BaSrZnAs2 (P3m1)

The starting structure is that of Sr2ZnP2 (P-6m2), with half of the Sr replaced by Ba and P replaced by As in one ordered arrangement.

Method
GPAW relaxed the cell in PBEsol, with GPAW's PBE PAW data sets, plane waves to 500 eV, Gaussian smearing of 0.1 eV. A copy was also relaxed with the machine-learned potential PET-OMat-S.

Computing times, on virtual CPUs of a shared server
Method | k-points | One run
PBEsol (GPAW) | 10×10×4 | 66 s on 2 CPUs
PET-OMat-S | n/a | under 1 s on 1 CPU
One run is the wall time to compute the 5-atom cell from scratch, at fixed geometry with those k-points, plus any analysis of its bands, orbitals and charges, which differs between methods.

The density of states is a broadened average over interpolated bands, and can be 20% or more from the value at the Fermi level itself. The orbitals' densities at the program's own Fermi level add up to more than the PBEsol density of states. Two such values in three are over 10% too low, and some by half.

Properties
Property | Method and value
Formation energy (eV/atom) | PBEsol gives −0.798, PET-OMat-S gives −0.813
Volume per atom (Å³) | PBEsol gives 28.42, PET-OMat-S gives 30.16
Bulk modulus (GPa) | PBEsol gives 39, PET-OMat-S gives 35
Density of states at E_F (states/eV per atom) | PBEsol gives 0.17
Shear modulus (GPa) | PBEsol gives 22, PET-OMat-S gives 18
Highest phonon at Γ (cm⁻¹) | PBEsol gives 193, PET-OMat-S gives 179

It has no band gap in PBEsol.

Stability
At 0 K, PBEsol finds no imaginary vibration at the zone centre.

Structure
The crystal is trigonal (P3m1). Its primitive cell in fractional coordinates:
a, b, c = 4.375, 4.375, 8.572 Å; α, β, γ = 90°, 90°, 120°
Zn 0 0 0.9689
As 0 0 0.5216
As 0.6667 0.3333 0.999
Sr 0.3333 0.6667 0.7151
Ba 0.3333 0.6667 0.2954